Crystal record: TaNb2Ti2N5 (P3m1)

This crystal was modelled from TaNb2V2N5 (P3m1; itself made from NbN by substitution) by replacing V by Ti.

Method
Structure relaxed by PBEsol in a DFT program. Relaxed separately: the machine-learned potential SevenNet-l3i5.

Computing times, on virtual CPUs of a shared AMD EPYC server
Method | k-points | One run
PBEsol | 14×14×3 | 40 s on 1 CPU
r2SCAN | 14×14×3 | 64 s on 1 CPU
HSE06 | 13×13×3 | 53 s on 8 CPUs
HISS | 13×13×3 | 58 s on 8 CPUs
SevenNet-l3i5 | n/a | under 1 s on 1 CPU
One run is the wall time to compute the 10-atom cell from scratch, at fixed geometry with those k-points, plus any analysis of its bands, orbitals and charges, which differs between methods.

The resistivity is only the part that phonons cause in a perfect, ordered crystal, by the Boltzmann equation with harmonic phonons and no thermal expansion. In tests, half of 74 compounds measured 1.1 to 2 times r2SCAN's value, or 1.2 to 2.1 times PBEsol's, in part from their defects. A quarter measured more, carbides often several times as much, and a few about a third less than was computed. Spin-orbit coupling is left out, and can matter with Ta: in tests with Ta, W, Re, Ir and Pt, leaving it out put the resistivity 4 to 36% low. The mean over directions is the inverse of the mean conductivity, and is near a polycrystal's value.

Structure
The crystal is trigonal (P3m1). Its primitive cell in extended XYZ format, in Å:
10
Lattice="2.9111 0 0 -1.4555 2.5211 0 0 0 13.9102" pbc="T T T"
N 1.456 0.84 0.052
N 1.456 0.84 2.765
N 1.456 0.84 5.58
N 1.456 0.84 8.304
N 1.456 0.84 11.121
Ti 0 0 1.414
Ti 0 0 6.927
Nb 0 0 4.172
Nb 0 0 12.567
Ta 0 0 9.694

Stability
At 0 K, PBEsol finds no imaginary vibration in a supercell of 500 atoms.

Properties
Method | Formation energy (eV/atom) | Volume per atom (Å³) | Resistivity from phonons at 300 K (mean over directions), in μΩ cm | Bulk modulus (GPa)
PBEsol | −1.441 | 10.21 | 34.9 | 314
SevenNet-l3i5 | −1.278 | 10.66 | n/a | 275

It has no band gap in PBEsol. It has none in HSE06 or HISS either. r2SCAN in a DFT program disagrees on the resistivity from phonons at 300 K (mean over directions), giving 64.9 μΩ cm.